Magnetic moments of LiCrSiO4 (Pnma)

The starting structure is Materials Project mp-763610.

VASP relaxed the atoms and the lattice in PBE+U, with PBE PAW potentials (Li_sv, O, Si, Cr_pv), a 520 eV cutoff, Gaussian smearing of 0.05 eV, U = 3.7 eV on Cr d and 2×4×5 k-points along the computed cell's own vectors. r2SCAN was run once at that geometry, with no U, from the same starting spins. Its potential for Cr has the 3p shell in the core. The spins are collinear and spin–orbit coupling is left out, so no moment has an orbital part. An atom's moment is the part within a sphere round it, so the atoms' moments needn't add up to the cell's. In a test, such moments on V to Ni lay typically 0.2 to 0.4 μB from measured ordered moments. In a test, a search of spin orders like the one below ended with antiparallel spins for three in four known antiferromagnets, and with parallel ones for seven in eight ferromagnets.

Computing times, on virtual CPUs of a shared Intel Xeon server
Method | k-points | Work | Runs | Total CPU time
PBE+U (VASP) | 2×4×5 | 1 cell of 28 atoms, relaxed | 4 | 78 min
r2SCAN (VASP) | 2×4×5 | 1 cell of 28 atoms, fixed geometry | 1 | 43 min
A total includes any relaxation, mostly from another method's geometry, and further runs for band edges, spin states, other properties or references, whose cells and meshes can differ.

The PBE+U formation energy is against the pure elements, each relaxed by the same method but with no U on Cr. It includes the fitted corrections of Wang et al. (2021) that the Materials Project uses: −0.687 eV for each O and −1.999 eV for each Cr. In a test on known compounds, such values lay typically 0.05 eV per atom from measured enthalpies, and over 0.18 in one case of ten. It doesn't show whether the crystal is stable against other compounds.

The crystal is orthorhombic (Pnma). Its 28-atom cell in extended XYZ format, in Å:
28
Lattice="10.1849 0 0 0 5.7729 0 0 0 4.7688" pbc="T T T"
Li 5.092 0 0
Li 0 0 2.384
Li 0 2.886 2.384
Li 5.092 2.886 0
O 0.58 1.443 0.906
O 5.673 1.443 1.478
O 4.512 4.33 3.291
O 9.605 4.33 3.863
O 6.109 4.33 1.057
O 1.017 4.33 1.328
O 9.168 1.443 3.441
O 4.076 1.443 3.712
O 8.446 0.186 1.064
O 8.446 2.7 1.064
O 3.354 2.7 1.321
O 3.354 0.186 1.321
O 6.831 3.072 3.448
O 6.831 5.587 3.448
O 1.739 5.587 3.705
O 1.739 3.072 3.705
Si 9.252 1.443 0.29
Si 4.16 1.443 2.095
Si 6.025 4.33 2.674
Si 0.933 4.33 4.479
Cr 2.736 4.33 2.372
Cr 2.356 1.443 4.756
Cr 7.829 4.33 0.013
Cr 7.448 1.443 2.397

Spin moments in μB, in the same order of atoms:
PBE+U: 0.00 0.00 0.00 0.00 −0.01 −0.01 −0.01 −0.01 −0.01 −0.01 −0.01 −0.01 −0.02 −0.02 −0.02 −0.02 −0.02 −0.02 −0.02 −0.02 0.01 0.01 0.01 0.01 2.95 2.95 2.95 2.95
r2SCAN: 0.00 0.00 0.00 0.00 0.01 0.01 0.01 0.01 0.00 0.00 0.00 0.00 −0.01 −0.01 −0.01 −0.01 −0.01 −0.01 −0.01 −0.01 0.01 0.01 0.01 0.01 2.90 2.90 2.90 2.90

Net spin moment of the 28-atom cell: PBE+U gives 12.00 μB, r2SCAN gives 12.00 μB
Formation energy: PBE+U gives −2.770 eV/atom
Volume: PBE+U gives 10.01 Å³ per atom

In PBE+U the state given has parallel spins, and a gap at the computed k-points. Its spins started with sizes of 4 μB on Cr. The crystal was first relaxed from a start with parallel spins, and two other patterns of signs were then tried at that geometry. The first state is the one given. The nearest other had antiparallel spins that cancel, and lay within 1 meV per atom of Cr of it, above or below. So small a difference leaves the true order open. The relaxation kept the symmetry of the atoms and their starting spins. Any distortions of under 0.02 Å were then averaged out.